Relaxed structures: Mg2ZnO3

Films of Mg2ZnO3 with (11-20) faces were cut to different thicknesses. Each has the bulk's composition, and bare surfaces. Indices refer to the conventional cell of the ordered crystal (P-3m1). On the cubic axes of the simpler crystal in which Mg and Zn aren't told apart, (11-20) is of the type {110}. The in-plane lattice was held at the bulk's, and all atoms relaxed.

The (11-20) surface of Mg2ZnO3 (P-3m1), 4.5 Å film, relaxed in PBEsol:
18
Lattice="7.3066 0 0 0 5.1906 0 0 0 15.9966" pbc="T T F"
O 1.168 0.951 6.538
O 3.653 2.595 6.543
O 6.139 4.24 6.538
Mg 4.882 0.906 6.586
Zn 0 2.595 6.59
Mg 2.424 4.284 6.586
Zn 0 0 7.998
O 3.653 0 7.998
Mg 2.425 1.744 7.998
O 6.021 1.711 7.998
Mg 4.882 3.447 7.998
O 1.286 3.48 7.998
Mg 4.882 0.906 9.411
Zn 0 2.595 9.407
Mg 2.424 4.284 9.411
O 1.168 0.951 9.459
O 3.653 2.595 9.453
O 6.139 4.24 9.459

The (11-20) surface of Mg2ZnO3 (P-3m1), 6.0 Å film, relaxed in PBEsol:
24
Lattice="7.3066 0 0 0 5.1906 0 0 0 17.4949" pbc="T T F"
O 1.187 0.928 6.525
O 6.12 4.262 6.525
Mg 4.876 0.911 6.624
O 3.653 2.595 6.566
Mg 2.431 4.28 6.624
Zn 0 2.595 6.678
Zn 0 0 7.835
O 3.653 0 7.918
Mg 2.427 1.723 7.903
Mg 4.88 3.468 7.903
O 6.036 1.723 8.001
O 1.271 3.467 8.001
O 1.271 0.872 9.494
O 6.036 4.319 9.494
Mg 4.88 0.873 9.592
O 3.653 2.595 9.577
Mg 2.427 4.318 9.592
Zn 0 2.595 9.66
Zn 0 0 10.816
O 3.653 0 10.929
Mg 2.431 1.685 10.871
Mg 4.876 3.506 10.871
O 6.12 1.667 10.97
O 1.187 3.524 10.97

The (11-20) surface of Mg2ZnO3 (P-3m1), 7.5 Å film, relaxed in PBEsol:
30
Lattice="7.3066 0 0 0 5.1906 0 0 0 18.9932" pbc="T T F"
O 1.173 0.936 6.541
O 3.653 2.595 6.549
O 6.133 4.254 6.541
Mg 4.883 0.908 6.609
Zn 0 2.595 6.63
Mg 2.424 4.283 6.609
Zn 0 0 7.917
O 3.653 0 7.94
Mg 2.433 1.734 7.94
Mg 4.874 3.456 7.94
O 6.037 1.725 8.003
O 1.27 3.466 8.003
O 1.257 0.876 9.497
Mg 4.872 0.867 9.497
Zn 0 2.595 9.497
O 3.653 2.595 9.497
Mg 2.434 4.323 9.497
O 6.049 4.315 9.497
O 6.037 1.725 10.991
O 1.27 3.466 10.991
Zn 0 0 11.076
O 3.653 0 11.053
Mg 2.433 1.734 11.054
Mg 4.874 3.456 11.054
Mg 4.883 0.908 12.384
Zn 0 2.595 12.363
O 3.653 2.595 12.444
Mg 2.424 4.283 12.384
O 1.173 0.936 12.452
O 6.133 4.254 12.452

The (11-20) surface of Mg2ZnO3 (P-3m1), 9.0 Å film, relaxed in PBEsol:
36
Lattice="7.3066 0 0 0 5.1906 0 0 0 20.4914" pbc="T T F"
O 1.18 0.933 6.534
O 6.126 4.257 6.534
Mg 4.88 0.91 6.614
O 3.653 2.595 6.554
Mg 2.427 4.28 6.614
Zn 0 2.595 6.653
Zn 0 0 7.877
O 3.653 0 7.929
Mg 2.431 1.731 7.925
Mg 4.875 3.46 7.925
O 6.037 1.725 8.005
O 1.269 3.466 8.005
O 1.255 0.871 9.498
Mg 4.87 0.867 9.529
O 3.653 2.595 9.516
Mg 2.436 4.323 9.529
O 6.051 4.32 9.498
Zn 0 2.595 9.57
Zn 0 0 10.922
O 3.653 0 10.976
Mg 2.436 1.728 10.962
O 6.051 1.724 10.993
O 1.255 3.466 10.993
Mg 4.87 3.463 10.962
O 1.269 0.87 12.487
O 6.037 4.32 12.487
Mg 4.875 0.864 12.567
Zn 0 2.595 12.615
O 3.653 2.595 12.563
Mg 2.431 4.326 12.567
Zn 0 0 13.839
O 3.653 0 13.938
Mg 2.427 1.685 13.877
Mg 4.88 3.506 13.877
O 6.126 1.662 13.957
O 1.18 3.529 13.957
